Magnetic moments of SmNi2Sb2 (P4/nmm)

The starting structure is Materials Project mp-1080567.

VASP relaxed the atoms and the lattice in PBE, with PBE PAW potentials (Ni_pv, Sb, Sm_3), a 520 eV cutoff, Gaussian smearing of 0.1 eV and 6×6×3 k-points along the computed cell's own vectors. The spins are collinear and spin–orbit coupling is left out, so no moment has an orbital part. An atom's moment is the part within a sphere round it, so the atoms' moments needn't add up to the cell's.

Computing times, on virtual CPUs of a shared Intel Xeon server
Method | k-points | Work | Runs | Total CPU time
PBE (VASP) | 6×6×3 | 1 cell of 10 atoms, relaxed | 5 | 3 h
A total includes any relaxation, mostly from another method's geometry, and further runs for band edges, spin states, other properties or references, whose cells and meshes can differ.

The 4f electrons of Sm are frozen in the core, as in Sm³⁺, so no computed moment includes theirs. By Hund's rules the free ion has 0.71 μB, from spin and orbit together, and a crystal's field can lower that. The PBE formation energy is against the pure elements, each relaxed by the same method, and has no fitted corrections. In a test on known compounds, such values lay typically 0.05 eV per atom from measured enthalpies, and over 0.18 in one case of ten. It doesn't show whether the crystal is stable against other compounds.

The crystal is tetragonal (P4/nmm). Its 10-atom cell in POSCAR format:
SmNi2Sb2
1.0
4.4482 0 0
0 4.4482 0
0 0 10.0011
Ni Sb Sm
4 4 2
Direct
0 0 0
0.5 0.5 0
0 0.5 0.6255
0.5 0 0.3745
0 0 0.5
0.5 0.5 0.5
0 0.5 0.8737
0.5 0 0.1263
0 0.5 0.2377
0.5 0 0.7623

Spin moments in μB, without the 4f electrons of Sm, in the same order of atoms:
PBE: 0.00 0.00 0.00 0.00 0.00 0.00 0.00 0.00 0.00 0.00

Net spin moment of the 10-atom cell, without the 4f electrons of Sm: PBE gives 0.00 μB
Formation energy: PBE gives −0.615 eV/atom
Volume: PBE gives 19.79 Å³ per atom

In PBE the state given has no atom with a moment of 0.1 μB or more, and no gap or one of under 0.1 eV. Its spins started with sizes of 1.5 μB on Ni. The crystal was first relaxed from a start with parallel spins, and two other patterns of signs were then tried at that geometry. Both ended with much the same moments as the first. An order that wasn't tried may lie lower. The relaxation kept the symmetry of the atoms and their starting spins. Any distortions of under 0.02 Å were then averaged out.